Relaxed structures: W2C

The crystal structure of W2C was changed from Pbcn to Pnnm, P-31m or P-3m1. The composition was held, and the atoms and the lattice relaxed within each structure's symmetry.

W2C (Pnnm), relaxed in PBEsol:
{"group": "Pnnm", "cell": {"a": 4.68, "b": 5.237, "c": 3.008}, "sites": [["C", "2a", 0, 0, 0], ["W", "4g", 0.2411, 0.659, 0]]}
